Computed properties of LiIr2Ge2 (I4/mmm)

LiIr2Ge2 was built from CaIr2Ge2 (I4/mmm) by replacing Ca by Li.

Our DFT code relaxed the cell in PBEsol, with our DFT code's soft PAW datasets, plane waves to 420 eV, Gaussian smearing of 0.1 eV. A copy was also relaxed with the machine-learned potential MACE-MPA-0 and r2SCAN (our DFT code).

Computing times, on virtual CPUs of a shared AMD EPYC server
Method | k-points | One run
PBEsol (our DFT code) | 10×10×10 | 47 s on 1 CPU
MS-PBEl (VASP) | 10×10×10 | not given
r2SCAN (our DFT code) | 10×10×10 | 39 s on 1 CPU
MACE-MPA-0 | n/a | under 1 s on 1 CPU
One run is the wall time to compute the 5-atom cell from scratch, at fixed geometry with those k-points, plus any analysis of its bands, orbitals and charges, which differs between methods.

The density of states is a broadened average over interpolated bands, and can be 20% or more from the value at the Fermi level itself.

The crystal is tetragonal (I4/mmm). Its primitive cell in fractional coordinates:
a, b, c = 4.088, 4.088, 5.822 Å; α, β, γ = 110.55°, 69.45°, 90°
Li 0 0 0
Ge 0.3788 0.6212 0.2424
Ge 0.6212 0.3788 0.7576
Ir 0.75 0.75 0.5
Ir 0.25 0.25 0.5

Property | PBEsol | MACE-MPA-0 | r2SCAN
Formation energy (eV/atom) | −0.331 | −0.351 | −0.386
Volume per atom (Å³) | 16.89 | 17.38 | 17.04
Bulk modulus (GPa) | 130 | 105 | 129
Density of states at E_F (states/eV per atom) | 0.42 | n/a | 0.40
Shear modulus (GPa) | 30 | 30 | 32
Highest phonon at Γ (cm⁻¹) | 307 | 274 | 302

It has no band gap in PBEsol, and the states at the Fermi level are mainly Ir d and Ge p.

At 0 K, PBEsol finds no imaginary vibration at the zone centre, though MACE-MPA-0 finds it unstable, with imaginary vibration at the zone centre (down to 126i cm⁻¹).